Trigonal VMo6 from first principles

The starting structure is a calculated one from the Alexandria database (agm005547726).

The geometry is from r2SCAN (our DFT code, 500 eV cutoff) under symmetry constraints. Single-point runs followed with the hybrid HSE06 (our DFT code). Values from PBEsol (our DFT code) and the machine-learned potential SevenNet-l3i5 follow a separate relaxation.

Computing times, on virtual CPUs of a shared AMD EPYC server
Method | k-points | One run
r2SCAN (our DFT code) | 10×10×10 | 57 s on 1 CPU
r2SCAN (VASP) | 10×10×10 | not given
PBEsol (our DFT code) | 10×10×10 | 37 s on 1 CPU
SCAN+rVV10 (VASP) | 10×10×10 | not given
r2SCAN+SOC (our DFT code) | 10×10×10 | 1.7 min on 4 CPUs
HISS (our DFT code) | 10×10×10 | 1.9 min on 16 CPUs
HSE06 (our DFT code) | 10×10×10 | 1.9 min on 16 CPUs
SevenNet-l3i5 | n/a | under 1 s on 1 CPU
One run is the wall time to compute the 7-atom cell from scratch, at fixed geometry with those k-points, plus any analysis of its bands, orbitals and charges, which differs between methods.

HSE06 tends to make a metal's bands too wide and its moments too large, so a GGA is often nearer to measurement. The density of states is a broadened average over interpolated bands, and can be 20% or more from the value at the Fermi level itself.

The crystal is trigonal (R-3m). Its primitive cell in extended XYZ format, in Å:
7
Lattice="-2.2105 3.8287 0 2.2105 3.8287 0 2.2105 -1.2762 -6.3177" pbc="T T T"
V 0 0 0
Mo 0 2.552 -3.619
Mo 2.21 3.829 -2.699
Mo 0 2.552 -0.892
Mo 2.21 3.829 -5.426
Mo 2.21 1.276 -4.536
Mo 0 5.105 -1.781

Formation energy (eV/atom): r2SCAN gives −0.070, PBEsol gives −0.067, SevenNet-l3i5 gives −0.032
Volume per atom (Å³): r2SCAN gives 15.28, PBEsol gives 14.97, SevenNet-l3i5 gives 15.56
Bulk modulus (GPa): PBEsol gives 271, SevenNet-l3i5 gives 257
Density of states at E_F (states/eV per atom): r2SCAN gives 0.50, HSE06 gives 0.40, PBEsol gives 0.52
Shear modulus (GPa): PBEsol gives 124, SevenNet-l3i5 gives 40
Debye temperature from elasticity (K): PBEsol gives 476, SevenNet-l3i5 gives 279
Highest phonon at Γ (cm⁻¹): PBEsol gives 262, SevenNet-l3i5 gives 217

It has no band gap in r2SCAN, and the states at the Fermi level are mainly Mo d. It has none in HISS or HSE06 either.

At 0 K, PBEsol finds no imaginary vibration at the zone centre.